Relaxed structures: AsTe2

In AsTe2, every Te atom was replaced by S or Se. Each began in the structure of AsTe2, and the atoms and the lattice relaxed within its symmetry.

AsTe2 (P-3m1), relaxed in PBEsol (GPAW):
{"group": "P-3m1", "cell": {"a": 4.117, "c": 5.483}, "sites": [["As", "1a", 0, 0, 0], ["Te", "2d", "1/3", "2/3", 0.3038]]}

AsTe2 (P-3m1), relaxed in AM05 (VASP):
{"group": "P-3m1", "cell": {"a": 4.141, "c": 5.466}, "sites": [["As", "1a", 0, 0, 0], ["Te", "2d", "1/3", "2/3", 0.3031]]}

AsTe2 (P-3m1), relaxed in OFR2 (VASP):
{"group": "P-3m1", "cell": {"a": 4.139, "c": 5.493}, "sites": [["As", "1a", 0, 0, 0], ["Te", "2d", "1/3", "2/3", 0.3026]]}

AsS2 (P-3m1), relaxed in PBEsol (GPAW):
{"group": "P-3m1", "cell": {"a": 3.42, "c": 5.899}, "sites": [["As", "1a", 0, 0, 0], ["S", "2d", "1/3", "2/3", 0.2474]]}

AsS2 (P-3m1), relaxed in r2SCAN (VASP):
{"group": "P-3m1", "cell": {"a": 3.448, "c": 6.152}, "sites": [["As", "1a", 0, 0, 0], ["S", "2d", "1/3", "2/3", 0.2355]]}

AsS2 (P-3m1), relaxed in OFR2 (VASP):
{"group": "P-3m1", "cell": {"a": 3.436, "c": 5.971}, "sites": [["As", "1a", 0, 0, 0], ["S", "2d", "1/3", "2/3", 0.2447]]}

AsSe2 (P-3m1), unstable to distortion according to a learned potential, relaxed in PBEsol (GPAW):
{"group": "P-3m1", "cell": {"a": 3.801, "c": 5.069}, "sites": [["As", "1a", 0, 0, 0], ["Se", "2d", "1/3", "2/3", 0.3036]]}

AsSe2 (P-3m1), unstable to distortion according to a learned potential, relaxed in AM05 (VASP):
{"group": "P-3m1", "cell": {"a": 3.794, "c": 5.111}, "sites": [["As", "1a", 0, 0, 0], ["Se", "2d", "1/3", "2/3", 0.3013]]}
